Pr2TiAlO6 (R-3)

Pr2TiAlO6 was built from PrTiO3 (R-3c) by replacing 50% of the Ti by Al in an ordered pattern.

Method
We optimised the atoms and lattice with plane-wave PBE in VASP, keeping the symmetry. For comparison we relaxed it with the machine-learned potential MACE-MPA-0.

Computing times, on virtual CPUs of a shared server
Method | k-points | One run
PBE (VASP) | 7×7×7 | 2.4 min on 6 CPUs
r2SCAN+rVV10 (VASP) | 7×7×7 | 34 min on 16 CPUs
HSE03 (VASP) | 4×4×4 | 52 min on 16 CPUs
MACE-MPA-0 | n/a | under 1 s on 1 CPU
One run is the wall time to compute the 10-atom cell from scratch, at fixed geometry with those k-points, plus any analysis of its bands, orbitals and charges, which differs between methods.

PBE often misses the gap of magnetic compounds like this one. PBE: Without U the 4f levels lie too near the Fermi level. The spins were started parallel, and another order may lie lower.

Structure
{"space_group": "R-3 (No. 148, hexagonal axes)", "abc_angstrom": [5.483, 5.483, 13.27], "angles": [90, 90, 120], "sites": [["O", "18f", 0.1136, 0.326, 0.0819], ["Al", "3a", 0, 0, 0], ["Ti", "3b", 0, 0, 0.5], ["Pr", "6c", 0, 0, 0.2498]]}

Pr has 3 O at 2.47 Å; Ti has 6 O at 1.99 Å; Al has 6 O at 1.91 Å.

Properties
Property | PBE | MACE-MPA-0
Formation energy (eV/atom) | −3.246 | −3.327
Spin moment per atom (μB) | 0.50 | n/a
Volume per atom (Å³) | 11.52 | 11.62
Bulk modulus (GPa) | 153 | 173
Shear modulus (GPa) | 68 | 29
Debye temperature from elasticity (K) | 476 | 315

It has no band gap in PBE.

Stability
At 0 K, PBE finds no imaginary vibration at the zone centre. Its PBE energy of mixing from PrTiO3 and PrAlO3 in the R-3c structure is +7 meV/atom.